Relaxed structures: NaBiO3

In NaBiO3, every Na atom was replaced by Li or Ag. Each began in the structure of NaBiO3, and the atoms and the lattice relaxed within its symmetry.

NaBiO3 (R-3), relaxed in PBE (VASP):
{"group": "R-3", "cell": {"a": 5.673, "c": 16.283}, "sites": [["Bi", "6c", 0, 0, 0.3427], ["Na", "6c", 0, 0, 0.1375], ["O", "18f", 0.0165, 0.3879, 0.9256]]}

NaBiO3 (R-3), relaxed in PBE+D3 (CP2K):
{"group": "R-3", "cell": {"a": 5.694, "c": 16.052}, "sites": [["Bi", "6c", 0, 0, 0.3441], ["Na", "6c", 0, 0, 0.1371], ["O", "18f", 0.0182, 0.6302, 0.9243]]}

LiBiO3 (R-3), relaxed in PBE (VASP):
{"group": "R-3", "cell": {"a": 5.533, "c": 14.763}, "sites": [["Bi", "6c", 0, 0, 0.3468], ["Li", "6c", 0, 0, 0.1302], ["O", "18f", 0.0134, 0.311, 0.253]]}

LiBiO3 (R-3), relaxed in r2SCAN (VASP):
{"group": "R-3", "cell": {"a": 5.456, "c": 14.383}, "sites": [["Bi", "6c", 0, 0, 0.3489], ["Li", "6c", 0, 0, 0.1355], ["O", "18f", 0.0117, 0.3084, 0.2521]]}

LiBiO3 (R-3), relaxed in PBE+D3 (CP2K):
{"group": "R-3", "cell": {"a": 5.543, "c": 14.403}, "sites": [["Bi", "6c", 0, 0, 0.3488], ["Li", "6c", 0, 0, 0.1322], ["O", "18f", 0.0117, 0.7035, 0.2503]]}

AgBiO3 (R-3), relaxed in PBE (VASP):
{"group": "R-3", "cell": {"a": 5.766, "c": 15.961}, "sites": [["Ag", "6c", 0, 0, 0.1326], ["Bi", "6c", 0, 0, 0.3433], ["O", "18f", 0.0169, 0.6336, 0.9244]]}

AgBiO3 (R-3), relaxed in r2SCAN (VASP):
{"group": "R-3", "cell": {"a": 5.698, "c": 15.695}, "sites": [["Ag", "6c", 0, 0, 0.1319], ["Bi", "6c", 0, 0, 0.3432], ["O", "18f", 0.016, 0.3857, 0.9243]]}

AgBiO3 (R-3), relaxed in PBE+D3 (CP2K):
{"group": "R-3", "cell": {"a": 5.801, "c": 15.552}, "sites": [["Ag", "6c", 0, 0, 0.1302], ["Bi", "6c", 0, 0, 0.3452], ["O", "18f", 0.0192, 0.3837, 0.9223]]}

AgBiO3 (R-3), held on the lattice of NaBiO3, relaxed in PBE (VASP):
{"group": "R-3", "cell": {"a": 5.673, "c": 16.283}, "sites": [["Ag", "6c", 0, 0, 0.1372], ["Bi", "6c", 0, 0, 0.3435], ["O", "18f", 0.0178, 0.382, 0.925]]}

AgBiO3 (R-3), held on the lattice of NaBiO3, relaxed in r2SCAN (VASP):
{"group": "R-3", "cell": {"a": 5.593, "c": 15.819}, "sites": [["Ag", "6c", 0, 0, 0.1359], ["Bi", "6c", 0, 0, 0.3439], ["O", "18f", 0.0173, 0.6326, 0.9241]]}

AgBiO3 (R-3), held on the lattice of NaBiO3, relaxed in PBE+D3 (CP2K):
{"group": "R-3", "cell": {"a": 5.694, "c": 16.053}, "sites": [["Ag", "6c", 0, 0, 0.1361], ["Bi", "6c", 0, 0, 0.3451], ["O", "18f", 0.02, 0.6378, 0.9236]]}
